Relaxed structures: AlIn2Ga3As6

Shear strain was applied to AlIn2Ga3As6 between [11-20] and [0001]. The strain is the decrease of the right angle between them, in hundredths of a radian. Indices refer to the conventional cell of the ordered crystal (P31m). On the hexagonal axes of the simpler crystal in which Al and In aren't told apart, [0001] is of the type <0001> and [11-20] is of the type <10-10>. Only the atoms relaxed in the strained cells.

AlIn2Ga3As6 (P31m), relaxed in PBEsol (VASP):
{"group": "P31m", "cell": {"a": 7.086, "c": 6.752}, "sites": [["Al", "1a", 0, 0, 0.9995], ["As", "1a", 0, 0, 0.3675], ["As", "2b", "1/3", "2/3", 0.3913], ["As", "3c", 0, 0.6836, 0.8637], ["Ga", "3c", 0, 0.6714, 0.5], ["In", "2b", "1/3", "2/3", 0.0016]]}

AlIn2Ga3As6 (P31m), +1.5% shear strain between [11-20] and [0001], relaxed in PBEsol (VASP):
{"group": "Cm", "cell": {"a": 7.086, "b": 12.273, "c": 6.753, "beta": 90.86}, "sites": [["Al", "2a", 0.3326, 0, 0.0004], ["As", "2a", 0.0176, 0, 0.1365], ["As", "2a", 0.3341, 0, 0.6325], ["As", "4b", 0.3338, 0.3333, 0.6087], ["As", "4b", 0.4921, 0.1582, 0.1362], ["Ga", "2a", 0.0043, 0, 0.5], ["Ga", "4b", 0.4972, 0.1643, 0.5], ["In", "4b", 0.3326, 0.3334, 0.9984]]}

AlIn2Ga3As6 (P31m), +3% shear strain between [11-20] and [0001], relaxed in PBEsol (VASP):
{"group": "Cm", "cell": {"a": 7.087, "b": 12.273, "c": 6.753, "beta": 91.72}, "sites": [["Al", "2a", 0.3318, 0, 0.0003], ["As", "2a", 0.0182, 0, 0.1367], ["As", "2a", 0.3351, 0, 0.6324], ["As", "4b", 0.3345, 0.3334, 0.6088], ["As", "4b", 0.4926, 0.1582, 0.1361], ["Ga", "2a", 0.004, 0, 0.5], ["Ga", "4b", 0.4968, 0.1643, 0.5001], ["In", "4b", 0.3316, 0.3334, 0.9984]]}

AlIn2Ga3As6 (P31m), +4.5% shear strain between [11-20] and [0001], relaxed in PBEsol (VASP):
{"group": "Cm", "cell": {"a": 7.088, "b": 12.273, "c": 6.754, "beta": 92.58}, "sites": [["Al", "2a", 0.3305, 0, 0.0001], ["As", "2a", 0.0182, 0, 0.1367], ["As", "2a", 0.3366, 0, 0.6325], ["As", "4b", 0.3358, 0.3334, 0.6089], ["As", "4b", 0.4924, 0.1583, 0.1361], ["Ga", "2a", 0.0043, 0, 0.5], ["Ga", "4b", 0.497, 0.1644, 0.5001], ["In", "4b", 0.33, 0.3335, 0.9983]]}
